Relaxed structures: C4H10Se

Biaxial strain was applied to C4H10Se in the (010) plane. Positive strain is tensile. The atoms and the rest of the lattice relaxed, so that the only stress is the imposed one.

C4H10Se (P1), relaxed in r2SCAN+D3(BJ) (our DFT code) (doubtful):
30
Lattice="0.0033 -4.9878 0.0012 -0.5684 -0.0051 -5.3058 10.5732 0.0036 -0.0617" pbc="T T T"
H 0.888 -3.792 -5.17
H 6.558 -2.101 -5.032
C 5.901 -0.055 -4.899
Se 0.41 -4.925 -4.37
C 6.281 -1.381 -4.258
H 5.599 -4.311 -4.148
H 2.814 -0.555 -3.87
H 8.279 -0.737 -3.787
H 5.416 -1.81 -3.742
H 2.798 -3.063 -3.553
H 8.201 -3.238 -3.534
C 7.445 -1.231 -3.283
C 2.039 -0.068 -3.276
C 2.508 -3.722 -2.729
C 7.908 -2.563 -2.729
H 1.747 -0.743 -2.471
H 7.156 -0.573 -2.458
H 4.539 -4.295 -2.27
H 1.672 -3.229 -2.226
H 7.134 -3.051 -2.135
H 4.359 -1.812 -1.861
C 3.673 -3.868 -1.755
Se 9.546 -2.435 -1.641
C 4.054 -2.544 -1.112
H 3.396 -4.588 -0.98
H 9.064 -1.304 -0.84
H 3.204 -2.114 -0.573
H 4.877 -2.664 -0.408
H 5.646 -0.171 -0.297
H 7.322 -4.608 -0.131

C4H10Se (P1), relaxed in HSE06+D3 (VASP):
30
Lattice="0.003 -5.0719 0.0024 -0.5547 -0.004 -5.4399 10.5557 0.0045 -0.0883" pbc="T T T"
H 0.909 -3.858 -5.274
H 6.552 -2.12 -5.113
C 5.904 -0.078 -5.005
Se 0.453 -5.005 -4.482
H 5.59 -4.409 -4.266
C 6.276 -1.392 -4.345
H 2.849 -0.528 -3.97
H 8.274 -0.763 -3.859
H 5.403 -1.812 -3.833
H 8.177 -3.263 -3.603
H 2.817 -3.123 -3.646
C 7.431 -1.25 -3.362
C 2.064 -0.047 -3.384
C 2.522 -3.787 -2.826
C 7.884 -2.581 -2.802
H 1.771 -0.729 -2.583
H 7.139 -0.586 -2.541
H 4.55 -4.346 -2.351
H 1.678 -3.298 -2.331
H 7.1 -3.062 -2.215
H 4.36 -1.869 -1.919
C 3.676 -3.926 -1.841
Se 9.498 -2.467 -1.702
C 4.045 -2.61 -1.182
H 3.397 -4.653 -1.072
H 9.039 -1.323 -0.907
H 3.193 -2.185 -0.643
H 4.862 -2.738 -0.472
H 5.641 -0.204 -0.276
H 7.313 -4.719 -0.101

C4H10Se (P1), +0.5% biaxial strain in the (010) plane, relaxed in r2SCAN+D3(BJ) (our DFT code) (doubtful):
30
Lattice="0.0096 -5.0066 -0.0035 -0.5663 -0.0093 -5.2754 10.6224 -0.0099 -0.075" pbc="T T T"
H 0.9 -3.837 -5.146
H 6.593 -2.104 -5.031
C 5.94 -0.062 -4.879
Se 0.425 -4.969 -4.341
C 6.323 -1.391 -4.247
H 5.65 -4.344 -4.124
H 8.324 -0.754 -3.779
H 2.82 -0.57 -3.835
H 5.458 -1.819 -3.729
H 8.25 -3.254 -3.561
H 2.808 -3.095 -3.551
C 7.491 -1.251 -3.276
C 2.046 -0.079 -3.243
C 2.52 -3.745 -2.718
C 7.958 -2.59 -2.746
H 1.752 -0.743 -2.43
H 7.205 -0.604 -2.441
H 4.554 -4.307 -2.266
H 1.687 -3.249 -2.215
H 7.183 -3.083 -2.157
H 4.366 -1.823 -1.871
C 3.689 -3.88 -1.747
Se 9.595 -2.471 -1.653
C 4.067 -2.55 -1.115
H 3.419 -4.596 -0.966
H 9.119 -1.342 -0.846
H 3.219 -2.121 -0.573
H 4.893 -2.661 -0.412
H 5.68 -0.164 -0.306
H 7.363 -4.629 -0.148

C4H10Se (P1), +0.5% biaxial strain in the (010) plane, relaxed in rVV10 (our DFT code):
30
Lattice="0.0048 -4.9983 0.0002 -0.5982 -0.006 -5.1801 10.7374 0.0007 -0.0215" pbc="T T T"
H 0.818 -3.815 -5.059
H 6.639 -2.095 -4.943
C 5.982 -0.039 -4.774
Se 0.339 -4.957 -4.228
C 6.379 -1.379 -4.148
H 5.684 -4.311 -4.006
H 2.776 -0.593 -3.77
H 8.396 -0.731 -3.708
H 5.517 -1.812 -3.615
H 8.35 -3.253 -3.498
H 2.794 -3.091 -3.49
C 7.571 -1.243 -3.189
C 2.019 -0.087 -3.156
C 8.062 -2.589 -2.673
C 2.517 -3.739 -2.642
H 1.732 -0.75 -2.33
H 7.294 -0.596 -2.341
H 4.571 -4.304 -2.216
H 1.692 -3.227 -2.124
H 7.307 -3.097 -2.058
H 4.402 -1.804 -1.822
C 3.709 -3.872 -1.682
Se 9.749 -2.46 -1.603
C 4.1 -2.531 -1.055
H 3.449 -4.588 -0.887
H 9.268 -1.321 -0.769
H 3.251 -2.091 -0.509
H 4.937 -2.646 -0.353
H 5.744 -0.148 -0.295
H 7.434 -4.59 -0.14

C4H10Se (P1), +0.5% biaxial strain in the (010) plane, relaxed in HSE06+D3 (VASP):
30
Lattice="0.0033 -5.0957 0.0012 -0.5557 -0.005 -5.4442 10.4851 0.0032 -0.085" pbc="T T T"
H 0.908 -3.905 -5.267
H 6.496 -2.112 -5.132
C 5.853 -0.071 -5.005
Se 0.45 -5.049 -4.472
C 6.222 -1.392 -4.355
H 5.546 -4.431 -4.26
H 8.218 -0.768 -3.863
H 2.841 -0.54 -3.94
H 5.347 -1.814 -3.847
H 8.123 -3.272 -3.634
H 2.798 -3.152 -3.646
C 7.375 -1.26 -3.37
C 2.053 -0.053 -3.363
C 2.505 -3.808 -2.819
C 7.827 -2.599 -2.827
H 1.755 -0.725 -2.556
H 7.082 -0.605 -2.542
H 4.533 -4.356 -2.342
H 1.661 -3.317 -2.328
H 7.041 -3.088 -2.249
H 4.33 -1.875 -1.925
C 3.658 -3.936 -1.834
Se 9.436 -2.499 -1.714
C 4.022 -2.614 -1.183
H 3.383 -4.658 -1.059
H 8.974 -1.358 -0.916
H 3.169 -2.191 -0.643
H 4.846 -2.734 -0.479
H 5.586 -0.186 -0.266
H 7.264 -4.737 -0.1

C4H10Se (P1), +1% biaxial strain in the (010) plane, relaxed in r2SCAN+D3(BJ) (our DFT code) (doubtful):
30
Lattice="0.0098 -5.0315 -0.0034 -0.5601 -0.0092 -5.2436 10.6754 -0.01 -0.0965" pbc="T T T"
H 0.9 -3.873 -5.124
H 6.63 -2.103 -5.03
C 5.986 -0.056 -4.864
Se 0.43 -5.003 -4.313
C 6.368 -1.391 -4.242
H 5.705 -4.364 -4.103
H 8.375 -0.765 -3.784
H 2.83 -0.574 -3.808
H 5.507 -1.82 -3.72
H 8.298 -3.268 -3.576
H 2.805 -3.119 -3.538
C 7.544 -1.263 -3.279
C 2.055 -0.08 -3.219
C 8.009 -2.607 -2.758
C 2.528 -3.767 -2.701
H 1.767 -0.741 -2.401
H 7.266 -0.616 -2.442
H 4.566 -4.319 -2.26
H 1.695 -3.27 -2.195
H 7.235 -3.102 -2.17
H 4.372 -1.833 -1.877
C 3.704 -3.892 -1.738
Se 9.646 -2.496 -1.669
C 4.082 -2.558 -1.114
H 3.444 -4.606 -0.951
H 9.175 -1.368 -0.857
H 3.236 -2.129 -0.569
H 4.915 -2.663 -0.419
H 5.714 -0.153 -0.315
H 7.401 -4.647 -0.168

C4H10Se (P1), +1% biaxial strain in the (010) plane, relaxed in rVV10 (our DFT code):
30
Lattice="0.0049 -5.0232 -0.0008 -0.5918 -0.0072 -5.1456 10.7909 0.0006 -0.0423" pbc="T T T"
H 0.818 -3.847 -5.025
H 6.671 -2.096 -4.939
C 6.027 -0.036 -4.758
Se 0.347 -4.993 -4.196
C 6.422 -1.38 -4.14
H 5.738 -4.335 -3.986
H 8.446 -0.744 -3.714
H 2.786 -0.598 -3.74
H 5.565 -1.815 -3.6
H 8.397 -3.269 -3.516
H 2.789 -3.112 -3.473
C 7.623 -1.256 -3.192
C 2.031 -0.089 -3.127
C 8.115 -2.607 -2.687
C 2.524 -3.76 -2.623
H 1.749 -0.751 -2.298
H 7.357 -0.608 -2.342
H 4.581 -4.316 -2.212
H 1.702 -3.248 -2.099
H 7.36 -3.116 -2.074
H 4.411 -1.814 -1.826
C 3.722 -3.883 -1.672
Se 9.802 -2.485 -1.617
C 4.118 -2.539 -1.054
H 3.476 -4.601 -0.874
H 9.33 -1.342 -0.783
H 3.271 -2.101 -0.503
H 4.96 -2.647 -0.358
H 5.777 -0.138 -0.308
H 7.469 -4.61 -0.163

C4H10Se (P1), +1% biaxial strain in the (010) plane, relaxed in HSE06+D3 (VASP):
30
Lattice="0.0034 -5.121 0.0019 -0.5513 -0.0044 -5.4093 10.5375 0.0031 -0.1039" pbc="T T T"
H 0.908 -3.948 -5.25
H 6.531 -2.111 -5.121
C 5.897 -0.066 -4.983
Se 0.457 -5.086 -4.445
C 6.263 -1.391 -4.342
H 5.597 -4.452 -4.233
H 8.267 -0.779 -3.855
H 2.856 -0.538 -3.919
H 5.39 -1.813 -3.832
H 8.163 -3.283 -3.636
H 2.799 -3.177 -3.638
C 7.423 -1.27 -3.362
C 2.066 -0.052 -3.343
C 2.514 -3.83 -2.807
C 7.87 -2.613 -2.826
H 1.775 -0.722 -2.532
H 7.137 -0.616 -2.532
H 4.549 -4.366 -2.336
H 1.669 -3.341 -2.315
H 7.084 -3.101 -2.248
H 4.337 -1.885 -1.932
C 3.674 -3.948 -1.827
Se 9.481 -2.525 -1.719
C 4.038 -2.622 -1.184
H 3.407 -4.668 -1.048
H 9.028 -1.386 -0.914
H 3.187 -2.2 -0.642
H 4.864 -2.737 -0.482
H 5.622 -0.177 -0.277
H 7.301 -4.757 -0.114

C4H10Se (P1), +1.5% biaxial strain in the (010) plane, relaxed in r2SCAN+D3(BJ) (our DFT code) (doubtful):
30
Lattice="0.0097 -5.0564 -0.003 -0.5591 -0.0087 -5.2133 10.7285 -0.01 -0.1076" pbc="T T T"
H 0.902 -3.908 -5.097
H 6.667 -2.101 -5.022
C 6.027 -0.053 -4.842
Se 0.434 -5.035 -4.283
C 6.41 -1.392 -4.23
H 5.75 -4.389 -4.077
H 8.422 -0.773 -3.785
H 2.835 -0.575 -3.781
H 5.553 -1.821 -3.701
H 8.343 -3.278 -3.583
H 2.805 -3.143 -3.523
C 7.593 -1.27 -3.276
C 2.062 -0.079 -3.193
C 8.058 -2.618 -2.762
C 2.533 -3.788 -2.681
H 1.776 -0.737 -2.371
H 7.321 -0.625 -2.435
H 4.574 -4.333 -2.254
H 1.703 -3.291 -2.172
H 7.285 -3.115 -2.174
H 4.379 -1.846 -1.878
C 3.715 -3.907 -1.726
Se 9.698 -2.517 -1.676
C 4.095 -2.568 -1.111
H 3.46 -4.617 -0.934
H 9.229 -1.391 -0.862
H 3.252 -2.139 -0.562
H 4.932 -2.669 -0.421
H 5.748 -0.146 -0.319
H 7.437 -4.67 -0.181

C4H10Se (P1), +1.5% biaxial strain in the (010) plane, relaxed in rVV10 (our DFT code):
30
Lattice="0.0048 -5.0481 0.001 -0.5848 -0.0051 -5.1141 10.8446 0.0008 -0.0644" pbc="T T T"
H 0.822 -3.893 -5.013
H 6.712 -2.089 -4.94
C 6.071 -0.03 -4.738
Se 0.349 -5.025 -4.164
C 6.469 -1.379 -4.134
H 5.79 -4.358 -3.957
H 8.495 -0.748 -3.715
H 2.792 -0.598 -3.72
H 5.615 -1.817 -3.591
H 8.444 -3.274 -3.527
H 2.791 -3.139 -3.462
C 7.675 -1.261 -3.19
C 2.039 -0.088 -3.105
C 8.167 -2.615 -2.694
C 2.53 -3.782 -2.606
H 1.763 -0.747 -2.271
H 7.415 -0.617 -2.335
H 4.596 -4.333 -2.207
H 1.709 -3.27 -2.082
H 7.415 -3.125 -2.078
H 4.422 -1.829 -1.842
C 3.74 -3.898 -1.666
Se 9.859 -2.503 -1.632
C 4.137 -2.548 -1.061
H 3.497 -4.608 -0.859
H 9.386 -1.373 -0.782
H 3.295 -2.106 -0.506
H 4.986 -2.649 -0.372
H 5.807 -0.127 -0.313
H 7.501 -4.629 -0.179

C4H10Se (P1), +1.5% biaxial strain in the (010) plane, relaxed in HSE06+D3 (VASP):
30
Lattice="0.0033 -5.1464 0.0022 -0.552 -0.0041 -5.3784 10.5899 0.0033 -0.112" pbc="T T T"
H 0.899 -3.968 -5.216
H 6.563 -2.115 -5.109
C 5.934 -0.068 -4.964
Se 0.458 -5.114 -4.416
C 6.304 -1.395 -4.328
H 5.641 -4.48 -4.21
H 8.314 -0.789 -3.857
H 2.856 -0.535 -3.894
H 5.435 -1.816 -3.811
H 8.21 -3.292 -3.64
H 2.792 -3.197 -3.619
C 7.473 -1.279 -3.358
C 2.068 -0.049 -3.317
C 2.516 -3.85 -2.785
C 7.92 -2.624 -2.827
H 1.781 -0.716 -2.502
H 7.197 -0.624 -2.525
H 4.556 -4.381 -2.329
H 1.673 -3.362 -2.289
H 7.134 -3.111 -2.248
H 4.345 -1.901 -1.925
C 3.684 -3.964 -1.814
Se 9.535 -2.539 -1.724
C 4.05 -2.638 -1.174
H 3.426 -4.685 -1.032
H 9.09 -1.394 -0.925
H 3.202 -2.217 -0.627
H 4.879 -2.75 -0.475
H 5.657 -0.177 -0.285
H 7.336 -4.784 -0.13

C4H10Se (P1), +1.5% biaxial strain in the (010) plane, other dimensions held, relaxed in r2SCAN+D3(BJ) (our DFT code) (doubtful):
30
Lattice="0.0098 -5.0564 -0.0024 -0.5779 -0.0082 -5.3132 10.7325 -0.0101 -0.0616" pbc="T T T"
H 0.914 -3.863 -5.159
H 6.668 -2.125 -5.052
C 6.004 -0.082 -4.903
Se 0.429 -4.984 -4.345
C 6.399 -1.409 -4.27
H 5.719 -4.411 -4.147
H 8.405 -0.768 -3.821
H 2.828 -0.547 -3.847
H 5.542 -1.841 -3.743
H 8.34 -3.267 -3.576
H 2.816 -3.122 -3.543
C 7.575 -1.262 -3.308
C 2.054 -0.058 -3.253
C 8.047 -2.596 -2.768
C 2.534 -3.779 -2.714
H 7.293 -0.605 -2.479
H 1.761 -0.729 -2.444
H 4.569 -4.354 -2.28
H 1.704 -3.286 -2.201
H 7.275 -3.086 -2.173
H 4.396 -1.868 -1.875
C 3.711 -3.924 -1.752
Se 9.683 -2.466 -1.677
C 4.101 -2.597 -1.118
H 3.443 -4.642 -0.971
H 9.198 -1.345 -0.862
H 3.261 -2.165 -0.567
H 4.935 -2.715 -0.425
H 5.748 -0.192 -0.282
H 7.431 -4.697 -0.143

C4H10Se (P1), +1.5% biaxial strain in the (010) plane, other dimensions held, relaxed in rVV10 (our DFT code):
30
Lattice="0.0049 -5.0481 -0.0003 -0.6142 -0.0067 -5.221 10.8488 0.0006 -0.0001" pbc="T T T"
H 0.827 -3.853 -5.072
H 6.714 -2.112 -4.963
C 6.048 -0.057 -4.789
Se 0.341 -4.985 -4.23
C 6.455 -1.397 -4.167
H 5.758 -4.378 -4.019
H 2.781 -0.575 -3.779
H 8.475 -0.746 -3.741
H 5.599 -1.834 -3.626
H 8.439 -3.266 -3.515
H 2.8 -3.122 -3.489
C 7.654 -1.257 -3.215
C 2.026 -0.069 -3.162
C 8.152 -2.599 -2.692
C 2.527 -3.773 -2.643
H 7.379 -0.605 -2.369
H 1.738 -0.736 -2.339
H 4.583 -4.349 -2.23
H 1.704 -3.263 -2.118
H 7.399 -3.105 -2.074
H 4.424 -1.848 -1.835
C 3.725 -3.914 -1.69
Se 9.838 -2.462 -1.621
C 4.13 -2.575 -1.065
H 3.468 -4.629 -0.892
H 9.352 -1.333 -0.776
H 3.288 -2.132 -0.509
H 4.974 -2.691 -0.372
H 5.817 -0.168 -0.26
H 7.508 -4.655 -0.125

C4H10Se (P1), +1.5% biaxial strain in the (010) plane, other dimensions held, relaxed in HSE06+D3 (VASP):
30
Lattice="0.0034 -5.1464 0.0027 -0.5556 -0.0036 -5.5046 10.5941 0.0031 -0.0939" pbc="T T T"
H 0.944 -3.939 -5.322
H 6.575 -2.134 -5.178
C 5.917 -0.092 -5.055
Se 0.47 -5.066 -4.509
C 6.3 -1.411 -4.403
H 5.612 -4.499 -4.308
H 2.859 -0.513 -3.978
H 5.433 -1.834 -3.885
H 8.303 -0.785 -3.932
H 8.215 -3.284 -3.669
H 2.812 -3.176 -3.657
C 7.461 -1.269 -3.428
C 2.072 -0.03 -3.396
C 7.915 -2.602 -2.869
C 2.527 -3.842 -2.835
H 1.773 -0.711 -2.596
H 7.175 -0.602 -2.607
H 4.559 -4.404 -2.378
H 1.684 -3.359 -2.333
H 7.128 -3.086 -2.288
C 3.689 -3.983 -1.86
H 4.374 -1.926 -1.948
Se 9.526 -2.483 -1.763
C 4.068 -2.665 -1.204
H 3.417 -4.705 -1.084
H 9.048 -1.359 -0.948
H 3.224 -2.239 -0.653
H 4.897 -2.792 -0.506
H 5.644 -0.216 -0.249
H 7.318 -4.806 -0.1
